MnNb2Rh3 (P4/mmm)

MnNb2Rh3 was built from TaNb2Rh3 (P4/mmm) by replacing Ta by Mn.

How was it computed?
Structure relaxed by r2SCAN in our DFT code. Also run on that structure: LDA (Quantum ESPRESSO). Relaxed separately: PBEsol (our DFT code) and the machine-learned potential SevenNet-l3i5.

Computing times, on virtual CPUs of a shared Intel Xeon server
Method | k-points | One run
r2SCAN (our DFT code) | 13×13×3 | 2.3 min on 4 CPUs
PBEsol (our DFT code) | 13×13×3 | 3.4 min on 1 CPU
LDA (Quantum ESPRESSO) | 13×13×3 | not given
r2SCAN+rVV10 (our DFT code) | 13×13×3 | 1.7 min on 2 CPUs
SevenNet-l3i5 | n/a | 1.1 s on 1 CPU
One run is the wall time to compute the 6-atom cell from scratch, at fixed geometry with those k-points, plus any analysis of its bands, orbitals and charges, which differs between methods.

r2SCAN tends to overstate a metal's moments. The formation energy's elemental references include antiferromagnetic fcc Mn. The density of states is a broadened average over interpolated bands, and can be 20% or more from the value at the Fermi level itself. Bulk MnNb2Rh3 was computed with parallel spins. At its relaxed geometry under PBEsol, the lower of two antiparallel starts ends about 145 meV per magnetic atom lower, so the moment, gap and stability given are not the ground state's.

Where are the atoms?
Tetragonal, P4/mmm (No. 123), with a = 2.909 Å, c = 10.759 Å
Nb 2g (0, 0, 0.3232)
Rh 1d (1/2, 1/2, 1/2), 2h (1/2, 1/2, 0.1550)
Mn 1a (0, 0, 0)

What does the calculation predict?
Property | Method and value
Formation energy (eV/atom) | r2SCAN gives −0.439, PBEsol gives −0.297, SevenNet-l3i5 gives −0.328
Spin moment per atom (μB) | r2SCAN gives 0.75, PBEsol gives 0.62, LDA gives 0.68
Volume per atom (Å³) | r2SCAN gives 15.17, PBEsol gives 14.67, SevenNet-l3i5 gives 15.43
Bulk modulus (GPa) | PBEsol gives 220, SevenNet-l3i5 gives 162
Density of states at E_F (states/eV per atom) | r2SCAN gives 0.79, PBEsol gives 0.93, LDA gives 0.94
Shear modulus (GPa) | PBEsol gives 84, SevenNet-l3i5 gives 35

It has no band gap in r2SCAN, and the states at the Fermi level are mainly Nb d and Rh d.

What is known of its stability?
At 0 K, r2SCAN finds no imaginary vibration at the zone centre, though SevenNet-l3i5 finds it unstable, with imaginary vibration in a supercell of 24 atoms (down to 45i cm⁻¹).